Relaxed structures from a DFT study of Cl on As's site in BAs (F-43m)

They can include metastable forms and reference structures, such as a clean host or a free molecule. Learned potentials proposed many of the starting structures, and made any amorphous part.

A periodic cell (As26B27Cl, charge +2), relaxed in r2SCAN with forces of up to 0.20 eV/Å left:
54
Lattice="-7.1767 0 7.1767 0 7.1767 7.1767 -7.1767 7.1767 0" pbc="T T T"
B -4.784 2.391 2.393
B -2.39 4.787 2.416
B -0.123 2.518 2.513
B -4.681 7.068 2.492
As -3.591 3.586 3.582
As -5.998 5.967 3.598
As -8.385 8.356 3.601
B -2.391 2.415 4.788
B -9.567 4.785 4.785
B -4.761 4.786 4.787
B -0.015 4.791 4.79
B -7.168 7.184 4.796
B -2.386 7.16 4.79
B -4.788 9.562 4.795
As -6.005 3.605 5.962
As -8.371 5.982 5.973
As -3.588 5.986 5.983
As -10.746 8.349 5.96
As -5.979 8.375 5.984
As -8.366 10.764 5.982
B -4.645 2.53 7.031
B -0.095 7.073 7.076
B -7.17 4.801 7.182
B -2.387 4.788 7.162
B -9.553 7.181 7.182
B -4.783 7.18 7.18
B -7.173 9.569 7.182
B -2.402 9.565 7.181
B -4.784 11.947 7.181
As -8.384 3.603 8.341
As -10.75 5.968 8.343
As -5.978 5.989 8.369
Cl -13.165 8.334 8.419
As -8.366 8.374 8.37
As -3.591 8.374 8.37
As -10.748 10.781 8.389
As -5.978 10.76 8.37
As -8.383 13.145 8.389
B -4.787 4.797 9.564
B -7.173 7.18 9.57
B -2.4 7.183 9.565
B -9.557 9.564 9.565
B -7.171 11.95 9.566
As -8.366 5.987 10.76
As -10.752 8.392 10.772
As -5.978 8.373 10.758
As -13.133 10.78 10.775
As -8.373 10.767 10.762
As -10.761 13.156 10.76
B -4.784 7.18 11.949
B -7.172 9.567 11.95
As -8.38 8.398 13.143
As -10.762 10.765 13.149
As -13.128 13.146 13.143

A periodic cell (As26B27Cl), relaxed in r2SCAN with forces of up to 0.19 eV/Å left:
54
Lattice="-7.1767 0 7.1767 0 7.1767 7.1767 -7.1767 7.1767 0" pbc="T T T"
B -2.393 2.391 0.007
B -4.798 4.797 0.006
B -4.789 2.402 2.398
B -7.186 4.797 2.399
B -2.398 4.795 2.403
B -9.569 7.181 2.4
B -4.767 7.171 2.497
B -7.206 9.598 2.498
As -3.595 3.595 3.59
As -6 5.987 3.603
As -8.381 8.367 3.604
B -4.788 0.009 4.795
B -7.182 2.4 4.796
B -2.388 2.397 4.781
B -9.574 4.793 4.793
B -4.793 4.804 4.779
B -7.183 7.184 4.811
B -2.408 7.188 4.78
B -4.787 9.58 4.811
As -5.984 3.608 5.968
As -8.381 5.986 5.991
As -3.592 5.988 5.985
As -10.761 8.383 5.969
As -5.985 8.382 5.997
As -8.377 10.774 5.984
B -4.585 2.605 7.001
B -0.216 6.978 6.995
B -7.172 4.791 7.184
B -2.397 4.792 7.19
B -9.577 7.195 7.183
B -4.785 7.182 7.19
B -7.185 9.581 7.19
As -8.36 3.579 8.363
As -10.789 6.011 8.364
As -5.981 5.987 8.378
As -8.38 8.384 8.378
As -3.591 8.378 8.379
As -10.764 10.777 8.375
As -5.988 10.776 8.377
As -8.382 13.162 8.375
Cl -13.154 8.389 8.626
B -7.181 7.185 9.574
B -9.576 9.582 9.577
B -11.962 11.965 9.576
As -8.376 5.991 10.767
As -10.764 8.397 10.782
As -5.985 8.382 10.769
As -13.148 10.775 10.781
As -8.377 10.775 10.766
As -10.769 13.165 10.765
B -7.176 4.783 11.956
As -8.388 8.379 13.144
As -13.164 13.157 13.146
As -10.766 10.777 13.168

A periodic cell (As26B27Cl, net moment 2 μB), relaxed in r2SCAN with forces of up to 0.10 eV/Å left:
54
Lattice="-7.1767 0 7.1767 0 7.1767 7.1767 -7.1767 7.1767 0" pbc="T T T"
B -2.391 2.39 0.004
B -4.801 4.803 0.006
B -2.391 0.007 2.393
B -4.788 2.4 2.394
B -7.182 4.799 2.392
B -2.399 4.795 2.412
B -4.77 7.171 2.511
B -7.206 9.599 2.511
As -3.596 3.594 3.591
As -5.998 5.977 3.611
As -8.392 8.37 3.61
B -4.788 0.009 4.785
B -7.18 2.398 4.784
B -9.573 4.792 4.791
B -4.795 4.804 4.785
B -7.184 7.185 4.809
B -2.41 7.191 4.784
B -9.562 9.573 4.784
B -4.788 9.582 4.81
B -7.176 11.961 4.788
As -5.983 3.604 5.962
As -8.382 5.985 5.991
As -3.591 5.985 5.984
As -10.759 8.384 5.96
As -5.985 8.382 5.993
As -8.379 10.776 5.985
B -4.597 2.587 6.973
B -0.197 7.001 6.976
B -7.17 4.785 7.181
B -9.581 7.197 7.181
B -4.786 7.182 7.183
B -7.185 9.581 7.185
B -9.573 11.97 7.203
As -8.36 3.578 8.365
As -10.792 6.014 8.367
As -5.983 5.985 8.373
As -8.379 8.38 8.374
As -3.59 8.379 8.373
As -10.764 10.777 8.361
As -5.984 10.775 8.374
As -8.381 13.16 8.362
Cl -13.16 8.388 8.736
B -4.787 4.786 9.569
B -7.181 7.183 9.571
B -9.578 9.579 9.569
As -8.375 5.992 10.769
As -10.757 8.396 10.788
As -5.984 8.379 10.764
As -13.151 10.788 10.789
As -8.377 10.773 10.762
As -10.768 13.164 10.762
As -8.388 8.379 13.137
As -13.165 13.159 13.141
As -10.766 10.78 13.169

A periodic cell (As26B27Cl, charge -2, net moment 2 μB), relaxed in r2SCAN with forces of up to 0.11 eV/Å left:
54
Lattice="-7.1767 0 7.1767 0 7.1767 7.1767 -7.1767 7.1767 0" pbc="T T T"
B -2.38 2.386 0.009
B -4.79 4.796 0.01
B -4.78 2.396 2.402
B -7.174 4.797 2.403
B -9.556 7.178 2.403
B -0.147 2.55 2.578
B -4.625 7.037 2.575
As -3.584 3.592 3.585
As -5.966 5.99 3.585
As -8.363 8.386 3.585
B -7.171 2.39 4.82
B -9.563 4.79 4.794
B -4.803 4.781 4.785
B -11.963 7.182 4.821
B -7.173 7.179 4.789
B -2.399 7.181 4.788
B -9.571 9.549 4.785
B -7.171 11.952 4.787
As -5.951 3.598 5.983
As -8.367 5.987 5.988
As -3.584 5.97 5.979
As -10.754 8.401 5.981
As -5.979 8.374 5.982
As -8.381 10.768 5.979
B -4.586 2.586 7.061
B -0.093 7.083 7.112
B -7.165 4.774 7.189
B -9.579 7.188 7.188
B -4.778 7.174 7.185
B -7.178 9.574 7.186
B -9.563 11.966 7.215
Cl -13.255 8.268 7.89
As -8.359 3.583 8.383
As -10.769 5.993 8.383
As -5.973 5.976 8.378
As -8.377 8.379 8.378
As -3.583 8.369 8.374
As -10.754 10.775 8.375
As -5.984 10.77 8.373
As -8.373 13.155 8.367
B -9.57 4.783 9.547
B -7.171 7.181 9.581
B -9.57 9.579 9.586
B -11.949 11.958 9.585
As -8.375 5.976 10.759
As -10.764 8.37 10.764
As -5.978 8.375 10.776
As -13.16 10.763 10.762
As -8.36 10.769 10.768
As -10.761 13.168 10.768
B -11.956 9.572 11.966
As -8.394 8.352 13.139
As -13.178 13.132 13.137
As -10.762 10.767 13.16

A periodic cell (As26B27Cl, charge -4), relaxed in r2SCAN:
54
Lattice="-7.1767 0 7.1767 0 7.1767 7.1767 -7.1767 7.1767 0" pbc="T T T"
B -4.789 4.795 0.005
B -4.782 2.379 2.408
B -7.173 4.793 2.406
B -9.551 7.167 2.409
B -0.121 2.503 2.564
B -4.632 7.034 2.577
As -3.573 3.586 3.568
As -5.943 6.001 3.568
As -8.339 8.392 3.569
B -7.157 2.372 4.832
B -9.559 4.78 4.796
B -4.805 4.774 4.765
B -11.972 7.178 4.832
B -7.178 7.163 4.781
B -9.564 9.529 4.77
As -5.946 3.594 5.97
As -8.36 5.977 5.994
As -3.579 5.964 5.955
As -10.746 8.389 5.969
As -5.975 8.366 5.972
As -8.377 10.758 5.953
B -4.605 2.553 7.063
B -0.086 7.066 7.085
B -9.538 2.373 7.183
B -7.159 4.752 7.193
B -9.584 7.178 7.19
B -4.772 7.168 7.181
B -7.173 9.567 7.18
B -9.558 11.958 7.211
Cl -13.181 8.295 7.724
As -8.333 3.546 8.407
As -10.786 5.999 8.403
As -5.966 5.965 8.375
As -8.373 8.373 8.373
As -3.573 8.36 8.373
As -10.75 10.762 8.371
As -5.98 10.767 8.373
As -8.366 13.156 8.365
B -9.565 4.772 9.527
B -7.162 7.177 9.584
B -9.569 9.566 9.586
B -11.95 11.939 9.585
As -8.376 5.963 10.744
As -10.782 8.34 10.745
As -13.177 10.721 10.738
As -5.976 8.365 10.765
As -8.351 10.752 10.762
As -10.768 13.16 10.761
B -9.573 7.184 11.948
B -14.331 11.936 11.938
B -11.943 9.567 11.96
As -8.387 8.336 13.132
As -13.178 13.115 13.123
As -10.757 10.753 13.167

A periodic cell (As26B27Cl, charge -3, net moment 1 μB), relaxed in r2SCAN:
54
Lattice="-7.1767 0 7.1767 0 7.1767 7.1767 -7.1767 7.1767 0" pbc="T T T"
B -2.38 2.377 0.003
B -4.779 2.39 2.401
B -7.178 4.799 2.404
B -9.561 7.174 2.394
B -0.15 2.552 2.582
B -4.606 7.016 2.594
As -3.589 3.593 3.573
As -5.945 6 3.571
As -8.357 8.38 3.577
B -7.171 2.384 4.826
B -9.558 4.782 4.79
B -4.815 4.779 4.77
B -11.966 7.183 4.812
B -7.173 7.171 4.78
B -9.572 9.543 4.769
As -5.958 3.59 5.979
As -8.366 5.985 5.986
As -3.589 5.968 5.958
As -10.752 8.398 5.975
As -5.978 8.371 5.974
As -8.384 10.766 5.968
B -4.578 2.595 7.038
B -0.084 7.1 7.099
B -11.965 4.802 7.176
B -7.163 4.768 7.189
B -9.588 7.181 7.184
B -4.776 7.173 7.177
B -7.177 9.571 7.178
B -9.57 11.969 7.208
Cl -13.284 8.276 7.87
As -8.36 3.578 8.383
As -10.783 6.001 8.393
As -5.974 5.973 8.371
As -8.378 8.378 8.375
As -3.584 8.366 8.365
As -10.753 10.769 8.369
As -5.986 10.771 8.371
As -8.37 13.156 8.358
B -9.579 4.78 9.534
B -7.17 7.18 9.581
B -9.573 9.575 9.584
B -11.947 11.955 9.576
As -8.382 5.977 10.75
As -10.779 8.349 10.748
As -5.985 8.373 10.768
As -13.157 10.754 10.755
As -8.354 10.759 10.759
As -10.76 13.165 10.762
B -14.348 11.949 11.949
B -9.583 7.188 11.952
B -11.947 9.569 11.962
As -8.39 8.351 13.131
As -13.181 13.128 13.126
As -10.762 10.764 13.16

A periodic cell (As26B27Cl, charge -1, net moment 1 μB), relaxed in r2SCAN:
54
Lattice="-7.1767 0 7.1767 0 7.1767 7.1767 -7.1767 7.1767 0" pbc="T T T"
B -2.384 2.394 0.017
B -4.781 4.791 0.016
B -4.779 2.396 2.409
B -7.171 4.791 2.411
B -2.392 4.79 2.398
B -9.561 7.173 2.407
B -0.061 2.454 2.452
B -4.614 7.019 2.583
As -3.587 3.594 3.596
As -5.967 5.985 3.593
As -8.361 8.374 3.59
B -7.166 2.392 4.828
B -9.564 4.788 4.797
B -4.795 4.79 4.796
B -11.954 7.183 4.817
B -7.168 7.177 4.794
B -9.556 9.565 4.784
B -4.777 9.568 4.794
As -5.959 3.603 5.988
As -8.367 5.986 5.988
As -3.582 5.981 5.986
As -10.753 8.388 5.996
As -5.977 8.376 5.988
As -8.372 10.772 5.989
B -4.589 2.582 7.061
B -0.181 6.998 7.064
B -7.169 4.784 7.194
B -9.568 7.181 7.193
B -4.777 7.178 7.19
B -7.173 9.573 7.191
B -9.565 11.967 7.21
Cl -13.435 8.656 8.283
As -8.393 3.617 8.386
As -10.766 5.989 8.384
As -5.971 5.983 8.384
As -8.37 8.379 8.383
As -3.583 8.372 8.383
As -10.748 10.771 8.383
As -5.979 10.77 8.382
As -8.368 13.151 8.385
B -7.171 7.181 9.586
B -9.565 9.574 9.589
B -11.947 11.96 9.584
As -8.372 5.987 10.772
As -10.76 8.368 10.77
As -5.974 8.376 10.783
As -13.151 10.76 10.765
As -8.361 10.764 10.779
As -10.764 13.165 10.773
B -9.567 7.196 11.974
B -14.342 11.958 11.96
As -8.378 8.364 13.162
As -10.764 10.767 13.164
As -13.162 13.157 13.171

A periodic cell (As26B27Cl, charge -1, net moment 3 μB), relaxed in r2SCAN with forces of up to 0.17 eV/Å left:
54
Lattice="-7.1767 0 7.1767 0 7.1767 7.1767 -7.1767 7.1767 0" pbc="T T T"
B -2.38 2.39 0.009
B -4.787 4.795 0.009
B -4.779 2.397 2.403
B -7.171 4.794 2.4
B -9.559 7.181 2.4
B -0.157 2.56 2.583
B -4.614 7.024 2.582
As -3.584 3.593 3.59
As -5.969 5.988 3.593
As -8.367 8.383 3.594
B -7.17 2.389 4.807
B -9.564 4.788 4.795
B -4.8 4.786 4.787
B -11.964 7.182 4.807
B -7.173 7.18 4.791
B -2.398 7.182 4.783
B -9.567 9.553 4.788
As -5.966 3.599 5.982
As -8.368 5.985 5.988
As -3.588 5.98 5.978
As -10.754 8.387 5.981
As -5.976 8.376 5.98
As -8.372 10.765 5.977
B -4.615 2.56 7.068
B -0.073 7.102 7.095
B -7.168 4.78 7.19
B -9.573 7.184 7.189
B -4.78 7.179 7.184
B -7.174 9.572 7.184
B -9.559 11.971 7.195
Cl -13.28 8.232 7.939
As -8.365 3.589 8.386
As -10.764 5.988 8.386
As -5.975 5.98 8.377
As -8.373 8.377 8.376
As -3.583 8.374 8.374
As -10.743 10.785 8.377
As -5.979 10.77 8.373
As -8.376 13.153 8.37
B -9.57 4.783 9.55
B -7.172 7.181 9.58
B -9.564 9.575 9.58
B -11.954 11.963 9.578
As -8.375 5.977 10.758
As -10.763 8.373 10.767
As -5.976 8.376 10.772
As -13.155 10.764 10.765
As -8.363 10.769 10.769
As -10.761 13.165 10.768
B -11.955 9.573 11.968
B -14.347 11.954 11.957
As -8.396 8.364 13.134
As -13.166 13.131 13.132
As -10.762 10.767 13.164

A periodic cell (As26B27Cl, charge +1, net moment 1 μB), relaxed in r2SCAN with forces of up to 0.16 eV/Å left:
54
Lattice="-7.1767 0 7.1767 0 7.1767 7.1767 -7.1767 7.1767 0" pbc="T T T"
B -2.4 2.394 0.013
B -4.796 4.79 0.013
B -2.4 0.011 2.399
B -4.788 2.402 2.4
B -7.179 4.79 2.397
B -2.397 4.793 2.41
B -4.764 7.162 2.49
B -7.207 9.603 2.491
As -3.595 3.596 3.59
As -6.005 5.984 3.609
As -8.384 8.363 3.609
B -4.792 0.013 4.785
B -7.179 2.397 4.784
B -2.388 2.407 4.783
B -9.573 4.793 4.793
B -4.784 4.803 4.782
B -0.01 4.784 4.783
B -7.182 7.185 4.814
B -2.406 7.18 4.783
B -4.788 9.578 4.814
As -6 3.613 5.966
As -8.383 5.985 5.99
As -3.597 5.993 5.985
As -10.754 8.369 5.965
As -5.985 8.381 5.996
As -8.374 10.771 5.986
B -4.591 2.6 6.998
B -0.204 6.986 6.996
B -7.175 4.797 7.19
B -2.397 4.794 7.173
B -9.571 7.193 7.19
B -4.788 7.184 7.19
B -7.182 9.579 7.19
As -8.364 3.583 8.362
As -10.784 6.004 8.363
As -5.984 5.992 8.378
As -8.375 8.383 8.378
As -3.595 8.38 8.378
As -10.754 10.79 8.386
As -5.987 10.771 8.378
As -8.393 13.151 8.386
Cl -13.16 8.382 8.61
B -4.791 4.797 9.574
B -7.182 7.185 9.576
B -9.57 9.576 9.575
As -8.376 5.991 10.767
As -10.762 8.401 10.786
As -5.985 8.382 10.762
As -13.142 10.781 10.786
As -8.378 10.775 10.765
As -10.769 13.165 10.767
As -8.394 8.394 13.142
As -13.148 13.15 13.142
As -10.765 10.778 13.167

A periodic cell (As26B27Cl, charge +2), relaxed in r2SCAN with forces of up to 0.10 eV/Å left:
54
Lattice="-7.1767 0 7.1767 0 7.1767 7.1767 -7.1767 7.1767 0" pbc="T T T"
B -2.381 0.027 2.386
B -4.764 2.409 2.392
B -7.148 4.79 2.388
B -0.04 2.473 2.489
B -4.704 7.133 2.488
As -3.572 3.599 3.583
As -5.981 5.985 3.601
As -8.363 8.367 3.602
B -4.761 0.024 4.766
B -7.148 2.409 4.765
B -2.363 2.428 4.78
B -9.547 4.801 4.787
B -4.745 4.807 4.779
B -7.154 7.194 4.803
As -5.987 3.624 5.96
As -8.356 5.995 5.98
As -3.573 6.003 5.978
As -10.723 8.365 5.957
As -5.961 8.388 5.986
As -8.346 10.78 5.979
B -4.573 2.603 6.985
B -0.139 7.028 7.009
B -9.557 2.409 7.184
B -11.941 4.791 7.187
B -7.153 4.813 7.187
B -2.366 4.809 7.153
B -9.54 7.196 7.188
B -4.765 7.195 7.181
B -7.155 9.584 7.18
As -8.354 3.607 8.353
As -10.745 5.996 8.355
As -5.963 6.006 8.369
As -8.346 8.388 8.367
As -3.573 8.392 8.366
As -10.717 10.809 8.387
As -5.96 10.775 8.368
As -8.369 13.156 8.388
Cl -13.148 8.381 8.55
B -9.547 4.802 9.594
B -4.768 4.817 9.561
B -7.156 7.196 9.571
B -9.535 9.579 9.561
As -8.349 6.004 10.762
As -10.729 8.415 10.776
As -5.958 8.389 10.754
As -13.106 10.797 10.778
As -8.356 10.785 10.756
As -10.738 13.171 10.758
B -7.168 4.801 11.959
B -9.55 7.183 11.962
B -11.942 9.581 11.979
As -8.361 8.423 13.136
As -13.1 13.161 13.136
As -10.744 10.784 13.153

A periodic cell (As26B27Cl, charge +2), relaxed in r2SCAN with forces of up to 0.17 eV/Å left:
54
Lattice="-7.1767 0 7.1767 0 7.1767 7.1767 -7.1767 7.1767 0" pbc="T T T"
B -2.391 4.774 2.393
B -0.064 2.471 2.467
B -4.704 7.107 2.458
As -3.588 3.576 3.566
As -5.997 5.965 3.578
As -8.375 8.346 3.576
B -2.391 2.397 4.767
B -4.765 4.773 4.767
B -0.021 4.765 4.76
B -2.397 7.144 4.76
B -7.168 7.173 4.778
B -4.784 9.554 4.783
As -6.005 3.587 5.949
As -10.749 8.333 5.945
As -8.368 5.971 5.955
As -3.593 5.975 5.963
As -5.978 8.363 5.969
As -8.368 10.749 5.964
B -0.199 6.959 6.937
B -4.66 2.499 7.051
B -2.396 4.77 7.138
B -7.17 4.788 7.162
B -9.552 7.168 7.162
B -4.783 7.169 7.165
B -7.173 9.557 7.164
B -2.4 9.555 7.164
B -4.785 11.937 7.165
As -8.372 3.585 8.325
As -10.756 5.967 8.325
As -5.978 5.977 8.352
As -8.365 8.363 8.352
As -3.59 8.366 8.351
As -5.977 10.749 8.351
As -10.743 10.775 8.372
As -8.388 13.129 8.366
Cl -13.084 8.414 8.489
B -4.785 4.787 9.549
B -2.396 7.178 9.543
B -9.554 9.556 9.549
B -7.164 11.943 9.544
B -7.173 7.168 9.551
B -4.78 9.561 9.551
As -8.368 5.973 10.739
As -5.976 8.363 10.733
As -8.369 10.76 10.74
As -10.756 13.148 10.738
As -10.747 8.383 10.761
As -13.132 10.77 10.763
B -4.784 7.171 11.925
B -7.167 9.554 11.926
B -9.562 11.954 11.942
As -8.391 8.39 13.11
As -10.758 10.759 13.132
As -13.125 13.124 13.109

A periodic cell (As63B64Cl, charge +2), relaxed in r2SCAN:
128
Lattice="-9.5689 0 9.5689 0 9.5689 9.5689 -9.5689 9.5689 0" pbc="T T T"
B -4.784 4.782 0.002
B -2.401 4.796 2.408
B -4.778 7.171 2.403
B -0.14 2.521 2.533
B -7.082 9.459 2.492
As -3.594 3.588 3.587
As -5.982 5.976 3.584
As -8.393 8.352 3.607
As -10.792 10.744 3.614
B -2.405 2.408 4.798
B -9.565 4.781 4.783
B -4.781 4.79 4.782
B -0.016 4.797 4.795
B -11.961 7.175 4.784
B -7.164 7.168 4.792
B -2.394 7.179 4.783
B -9.567 9.57 4.797
B -4.779 9.557 4.788
B -7.181 11.957 4.793
As -5.978 3.59 5.967
As -8.375 5.981 5.978
As -3.587 5.983 5.978
As -10.768 8.368 5.985
As -5.982 8.375 5.984
As -13.156 10.759 5.979
As -8.374 10.764 5.987
As -10.764 13.157 5.988
B -4.769 2.411 7.159
B -11.959 4.783 7.177
B -7.156 4.799 7.161
B -2.392 4.789 7.173
B -9.564 7.178 7.178
B -4.782 7.179 7.172
B -0.013 7.171 7.167
B -11.958 9.572 7.178
B -7.177 9.57 7.179
B -2.397 9.556 7.169
B -9.568 11.961 7.18
B -4.785 11.958 7.176
B -7.179 14.351 7.176
As -8.389 3.611 8.35
As -15.522 10.744 8.344
As -10.766 5.984 8.369
As -5.979 5.991 8.371
As -13.151 8.367 8.367
As -8.373 8.375 8.373
As -3.594 8.374 8.372
As -10.763 10.765 8.373
As -5.981 10.764 8.372
As -13.147 13.157 8.371
As -8.372 13.156 8.373
As -10.763 15.543 8.372
B -7.008 2.554 9.401
B -4.769 4.8 9.549
B -0.112 9.448 9.461
B -9.563 4.797 9.572
B -11.958 7.178 9.572
B -7.177 7.182 9.568
B -2.401 7.168 9.554
B -14.339 9.571 9.569
B -9.567 9.571 9.569
B -4.787 9.569 9.567
B -11.956 11.961 9.568
B -7.177 11.96 9.567
B -2.402 11.957 9.572
B -9.569 14.349 9.568
B -7.179 16.731 9.568
As -10.782 3.607 10.746
As -15.534 8.357 10.742
As -13.158 5.982 10.761
As -8.373 5.99 10.763
As -10.763 8.375 10.763
As -5.981 8.375 10.763
Cl -17.955 10.721 10.794
As -13.149 10.764 10.762
As -8.372 10.766 10.763
As -3.596 10.764 10.764
As -15.527 13.181 10.781
As -10.764 13.156 10.764
As -5.982 13.155 10.762
As -8.373 15.541 10.763
As -13.155 15.551 10.768
As -10.785 17.921 10.783
B -7.181 4.798 11.955
B -9.569 7.183 11.96
B -4.787 7.179 11.956
B -11.956 9.57 11.959
B -7.177 9.571 11.957
B -2.407 9.571 11.958
B -14.342 11.957 11.955
B -9.568 11.96 11.958
B -4.788 11.962 11.959
B -7.176 14.349 11.959
B -11.96 14.351 11.957
B -9.568 16.73 11.958
As -10.763 5.989 13.156
As -13.152 8.376 13.153
As -8.371 8.376 13.154
As -15.539 10.781 13.165
As -10.763 10.766 13.154
As -5.981 10.765 13.153
As -17.924 13.177 13.174
As -13.154 13.159 13.159
As -8.373 13.155 13.152
As -10.769 15.542 13.161
As -15.546 15.553 13.158
As -13.162 17.935 13.16
B -7.18 7.178 14.349
B -9.568 9.571 14.347
B -4.786 9.572 14.349
B -7.175 11.962 14.346
B -11.96 11.958 14.351
B -14.354 14.353 14.351
As -10.763 8.375 15.54
As -13.156 10.767 15.548
As -8.371 10.766 15.538
As -10.768 13.157 15.545
As -13.157 15.547 15.548
As -17.937 15.552 15.55
As -15.545 17.935 15.542
As -15.547 13.159 15.551
B -7.178 9.572 16.728
B -9.563 11.957 16.733
B -14.353 16.744 16.744
As -10.774 10.783 17.93
As -13.159 13.157 17.937
As -15.545 15.542 17.936
As -17.921 17.926 17.923

A periodic cell (As63B64Cl, net moment 2 μB), relaxed in r2SCAN:
128
Lattice="-9.5689 0 9.5689 0 9.5689 9.5689 -9.5689 9.5689 0" pbc="T T T"
B -2.381 2.378 0.003
B -4.784 4.787 0.006
B -7.193 7.189 0.003
B -4.783 2.389 2.391
B -2.376 4.769 2.399
B -4.801 7.194 2.4
B -7.16 9.55 2.533
B -9.587 11.978 2.535
As -3.588 3.584 3.588
As -5.987 5.982 3.588
As -8.396 8.35 3.629
As -10.79 10.747 3.63
B -4.782 0.001 4.784
B -9.57 4.79 4.783
B -4.782 4.789 4.781
B -11.963 7.176 4.791
B -7.174 7.177 4.795
B -2.396 7.175 4.782
B -9.577 9.564 4.818
B -4.783 9.566 4.797
B -11.964 11.966 4.797
B -7.173 11.969 4.818
B -9.573 14.359 4.799
As -5.979 3.591 5.973
As -8.374 5.992 5.974
As -3.589 5.981 5.985
As -10.775 8.366 6.002
As -5.982 8.374 5.995
As -13.149 10.766 5.976
As -8.374 10.765 6.003
As -10.766 13.158 5.995
B -4.767 2.388 7.153
B -11.958 4.782 7.181
B -7.184 4.804 7.152
B -14.357 7.181 7.18
B -9.57 7.171 7.187
B -4.785 7.176 7.185
B -11.969 9.57 7.188
B -7.177 9.569 7.191
B -9.571 11.964 7.192
B -4.779 11.961 7.188
B -11.962 14.356 7.186
B -7.178 14.36 7.189
As -8.366 3.603 8.342
As -15.535 10.773 8.342
As -10.764 5.972 8.384
As -5.986 5.979 8.373
As -13.167 8.375 8.385
As -8.375 8.368 8.38
As -3.587 8.376 8.374
As -10.769 10.765 8.381
As -5.977 10.766 8.382
As -13.159 13.153 8.373
As -8.373 13.162 8.383
As -10.762 15.553 8.376
B -6.97 2.6 9.339
B -0.205 9.363 9.347
B -9.554 4.773 9.571
B -11.963 7.176 9.575
B -7.175 7.176 9.573
B -14.366 9.586 9.571
B -9.569 9.57 9.574
B -4.784 9.566 9.573
B -11.963 11.964 9.573
B -7.178 11.961 9.575
B -14.34 14.368 9.573
B -9.572 14.356 9.574
B -11.977 16.733 9.577
As -15.534 13.173 10.748
As -10.729 3.553 10.766
As -13.158 5.982 10.771
As -8.37 5.976 10.766
As -15.585 8.41 10.764
As -10.765 8.373 10.767
As -5.98 8.372 10.769
As -13.162 10.77 10.767
As -8.374 10.766 10.771
As -3.584 10.762 10.766
As -10.768 13.159 10.77
As -5.981 13.158 10.769
As -13.159 15.549 10.765
As -8.377 15.555 10.769
As -10.781 17.927 10.751
Cl -17.932 10.782 11.142
B -9.566 7.176 11.96
B -11.963 9.573 11.96
B -7.177 9.569 11.964
B -14.36 11.966 11.958
B -9.572 11.963 11.964
B -16.744 14.348 11.957
B -11.966 14.356 11.963
B -7.181 14.355 11.961
B -14.352 16.743 11.962
B -9.576 16.75 11.959
B -11.958 19.134 11.959
As -10.761 5.981 13.157
As -13.158 8.38 13.158
As -8.373 8.372 13.159
As -15.527 10.784 13.199
As -10.767 10.765 13.159
As -5.98 10.765 13.158
As -17.927 13.183 13.2
As -13.161 13.16 13.158
As -8.375 13.159 13.158
As -15.548 15.546 13.158
As -10.769 15.551 13.158
As -13.157 17.939 13.159
B -7.176 11.963 14.349
B -9.572 9.568 14.351
B -11.967 11.962 14.352
B -14.354 14.354 14.359
B -16.746 16.741 14.352
As -10.768 8.371 15.545
As -13.166 10.766 15.545
As -8.375 10.767 15.543
As -10.766 13.157 15.546
As -17.941 15.542 15.546
As -15.552 17.942 15.547
As -15.542 13.165 15.572
As -13.159 15.549 15.557
B -9.563 7.16 16.724
B -11.979 9.577 16.725
B -7.18 9.574 16.737
B -9.568 11.96 16.738
As -10.777 10.759 17.915
As -17.948 17.929 17.914
As -13.149 13.157 17.952
As -15.551 15.559 17.952
